Relaxed structures: Ti3Pd5

Biaxial strain was applied to Ti3Pd5 in the (110) plane. Positive strain is tensile. The atoms and the rest of the lattice relaxed, so that the only stress is the imposed one.

Ti3Pd5 (P4/mmm), -1.6% biaxial strain in the (110) plane, relaxed in r2SCAN (our DFT code):
{"group": "Cmmm", "cell": {"a": 4.559, "b": 4.691, "c": 11.263}, "sites": [["Pd", "2d", 0, 0, 0.5], ["Pd", "4k", 0, 0, 0.257], ["Pd", "4l", 0, 0.5, 0.1203], ["Ti", "2a", 0, 0, 0], ["Ti", "4l", 0, 0.5, 0.3631]]}

Ti3Pd5 (P4/mmm), -1.6% biaxial strain in the (110) plane, relaxed in PBEsol (our DFT code):
{"group": "Cmmm", "cell": {"a": 4.537, "b": 4.666, "c": 11.141}, "sites": [["Pd", "2d", 0, 0, 0.5], ["Pd", "4k", 0, 0, 0.2567], ["Pd", "4l", 0, 0.5, 0.1208], ["Ti", "2a", 0, 0, 0], ["Ti", "4l", 0, 0.5, 0.3633]]}

Ti3Pd5 (P4/mmm), -1.6% biaxial strain in the (110) plane, relaxed in HSE06 (our DFT code):
{"group": "Cmmm", "cell": {"a": 4.541, "b": 4.671, "c": 11.293}, "sites": [["Pd", "2d", 0, 0, 0.5], ["Pd", "4k", 0, 0, 0.2577], ["Pd", "4l", 0, 0.5, 0.1198], ["Ti", "2a", 0, 0, 0], ["Ti", "4l", 0, 0.5, 0.3626]]}

Ti3Pd5 (P4/mmm), -1.6% biaxial strain in the (110) plane, relaxed in HSE12s (our DFT code):
{"group": "Cmmm", "cell": {"a": 4.528, "b": 4.66, "c": 11.308}, "sites": [["Pd", "2d", 0, 0, 0.5], ["Pd", "4k", 0, 0, 0.2578], ["Pd", "4l", 0, 0.5, 0.1195], ["Ti", "2a", 0, 0, 0], ["Ti", "4l", 0, 0.5, 0.3626]]}

Ti3Pd5 (P4/mmm), -0.8% biaxial strain in the (110) plane, relaxed in r2SCAN (our DFT code):
{"group": "Cmmm", "cell": {"a": 4.596, "b": 4.662, "c": 11.355}, "sites": [["Pd", "2d", 0, 0, 0.5], ["Pd", "4k", 0, 0, 0.2574], ["Pd", "4l", 0, 0.5, 0.1199], ["Ti", "2a", 0, 0, 0], ["Ti", "4l", 0, 0.5, 0.363]]}

Ti3Pd5 (P4/mmm), -0.8% biaxial strain in the (110) plane, relaxed in PBEsol (our DFT code):
{"group": "Cmmm", "cell": {"a": 4.573, "b": 4.638, "c": 11.232}, "sites": [["Pd", "2d", 0, 0, 0.5], ["Pd", "4k", 0, 0, 0.257], ["Pd", "4l", 0, 0.5, 0.1205], ["Ti", "2a", 0, 0, 0], ["Ti", "4l", 0, 0.5, 0.3631]]}

Ti3Pd5 (P4/mmm), -0.8% biaxial strain in the (110) plane, relaxed in HSE06 (our DFT code):
{"group": "Cmmm", "cell": {"a": 4.578, "b": 4.644, "c": 11.385}, "sites": [["Pd", "2d", 0, 0, 0.5], ["Pd", "4k", 0, 0, 0.2581], ["Pd", "4l", 0, 0.5, 0.1194], ["Ti", "2a", 0, 0, 0], ["Ti", "4l", 0, 0.5, 0.3626]]}

Ti3Pd5 (P4/mmm), -0.8% biaxial strain in the (110) plane, relaxed in HSE12s (our DFT code):
{"group": "Cmmm", "cell": {"a": 4.565, "b": 4.632, "c": 11.4}, "sites": [["Pd", "2d", 0, 0, 0.5], ["Pd", "4k", 0, 0, 0.2582], ["Pd", "4l", 0, 0.5, 0.1191], ["Ti", "2a", 0, 0, 0], ["Ti", "4l", 0, 0.5, 0.3626]]}

Ti3Pd5 (P4/mmm), +0.8% biaxial strain in the (110) plane, relaxed in r2SCAN (our DFT code):
{"group": "Cmmm", "cell": {"a": 4.603, "b": 4.67, "c": 11.538}, "sites": [["Pd", "2d", 0, 0, 0.5], ["Pd", "4k", 0, 0, 0.2581], ["Pd", "4l", 0, 0.5, 0.1191], ["Ti", "2a", 0, 0, 0], ["Ti", "4l", 0, 0.5, 0.3629]]}

Ti3Pd5 (P4/mmm), +0.8% biaxial strain in the (110) plane, relaxed in PBEsol (our DFT code):
{"group": "Cmmm", "cell": {"a": 4.582, "b": 4.647, "c": 11.413}, "sites": [["Pd", "2d", 0, 0, 0.5], ["Pd", "4k", 0, 0, 0.2578], ["Pd", "4l", 0, 0.5, 0.1197], ["Ti", "2a", 0, 0, 0], ["Ti", "4l", 0, 0.5, 0.3629]]}

Ti3Pd5 (P4/mmm), +0.8% biaxial strain in the (110) plane, relaxed in HSE06 (our DFT code):
{"group": "Cmmm", "cell": {"a": 4.586, "b": 4.651, "c": 11.568}, "sites": [["Pd", "2d", 0, 0, 0.5], ["Pd", "4k", 0, 0, 0.259], ["Pd", "4l", 0, 0.5, 0.1186], ["Ti", "2a", 0, 0, 0], ["Ti", "4l", 0, 0.5, 0.3628]]}

Ti3Pd5 (P4/mmm), +0.8% biaxial strain in the (110) plane, relaxed in HSE12s (our DFT code):
{"group": "Cmmm", "cell": {"a": 4.573, "b": 4.639, "c": 11.584}, "sites": [["Pd", "2d", 0, 0, 0.5], ["Pd", "4k", 0, 0, 0.2591], ["Pd", "4l", 0, 0.5, 0.1182], ["Ti", "2a", 0, 0, 0], ["Ti", "4l", 0, 0.5, 0.3629]]}

Ti3Pd5 (P4/mmm), +1.6% biaxial strain in the (110) plane, relaxed in r2SCAN (our DFT code):
{"group": "Cmmm", "cell": {"a": 4.573, "b": 4.707, "c": 11.63}, "sites": [["Pd", "2d", 0, 0, 0.5], ["Pd", "4k", 0, 0, 0.2585], ["Pd", "4l", 0, 0.5, 0.1187], ["Ti", "2a", 0, 0, 0], ["Ti", "4l", 0, 0.5, 0.363]]}

Ti3Pd5 (P4/mmm), +1.6% biaxial strain in the (110) plane, relaxed in PBEsol (our DFT code):
{"group": "Cmmm", "cell": {"a": 4.554, "b": 4.684, "c": 11.503}, "sites": [["Pd", "2d", 0, 0, 0.5], ["Pd", "4k", 0, 0, 0.2582], ["Pd", "4l", 0, 0.5, 0.1193], ["Ti", "2a", 0, 0, 0], ["Ti", "4l", 0, 0.5, 0.363]]}

Ti3Pd5 (P4/mmm), +1.6% biaxial strain in the (110) plane, relaxed in BEEF-vdW (VASP):
{"group": "Cmmm", "cell": {"a": 4.625, "b": 4.757, "c": 11.805}, "sites": [["Pd", "2d", 0, 0, 0.5], ["Pd", "4k", 0, 0, 0.259], ["Pd", "4l", 0, 0.5, 0.1182], ["Ti", "2a", 0, 0, 0], ["Ti", "4l", 0, 0.5, 0.3643]]}

Ti3Pd5 (P4/mmm), +1.6% biaxial strain in the (110) plane, relaxed in HSE06 (our DFT code):
{"group": "Cmmm", "cell": {"a": 4.557, "b": 4.688, "c": 11.66}, "sites": [["Pd", "2d", 0, 0, 0.5], ["Pd", "4k", 0, 0, 0.2595], ["Pd", "4l", 0, 0.5, 0.1181], ["Ti", "2a", 0, 0, 0], ["Ti", "4l", 0, 0.5, 0.363]]}

Ti3Pd5 (P4/mmm), +1.6% biaxial strain in the (110) plane, relaxed in HSE12s (our DFT code):
{"group": "Cmmm", "cell": {"a": 4.542, "b": 4.676, "c": 11.676}, "sites": [["Pd", "2d", 0, 0, 0.5], ["Pd", "4k", 0, 0, 0.2596], ["Pd", "4l", 0, 0.5, 0.1177], ["Ti", "2a", 0, 0, 0], ["Ti", "4l", 0, 0.5, 0.3632]]}

Ti3Pd5 (P4/mmm), +1.6% biaxial strain in the (110) plane, other dimensions held, relaxed in r2SCAN (our DFT code):
{"group": "Cmmm", "cell": {"a": 4.633, "b": 4.707, "c": 11.63}, "sites": [["Pd", "2d", 0, 0, 0.5], ["Pd", "4k", 0, 0, 0.2585], ["Pd", "4l", 0, 0.5, 0.1188], ["Ti", "2a", 0, 0, 0], ["Ti", "4l", 0, 0.5, 0.3625]]}

Ti3Pd5 (P4/mmm), +1.6% biaxial strain in the (110) plane, other dimensions held, relaxed in PBEsol (our DFT code):
{"group": "Cmmm", "cell": {"a": 4.61, "b": 4.684, "c": 11.503}, "sites": [["Pd", "2d", 0, 0, 0.5], ["Pd", "4k", 0, 0, 0.2581], ["Pd", "4l", 0, 0.5, 0.1194], ["Ti", "2a", 0, 0, 0], ["Ti", "4l", 0, 0.5, 0.3625]]}

Ti3Pd5 (P4/mmm), +1.6% biaxial strain in the (110) plane, other dimensions held, relaxed in HSE06 (our DFT code):
{"group": "Cmmm", "cell": {"a": 4.614, "b": 4.688, "c": 11.66}, "sites": [["Pd", "2d", 0, 0, 0.5], ["Pd", "4k", 0, 0, 0.2595], ["Pd", "4l", 0, 0.5, 0.1183], ["Ti", "2a", 0, 0, 0], ["Ti", "4l", 0, 0.5, 0.3625]]}

Ti3Pd5 (P4/mmm), +1.6% biaxial strain in the (110) plane, other dimensions held, relaxed in HSE12s (our DFT code):
{"group": "Cmmm", "cell": {"a": 4.602, "b": 4.676, "c": 11.676}, "sites": [["Pd", "2d", 0, 0, 0.5], ["Pd", "4k", 0, 0, 0.2595], ["Pd", "4l", 0, 0.5, 0.1178], ["Ti", "2a", 0, 0, 0], ["Ti", "4l", 0, 0.5, 0.3626]]}
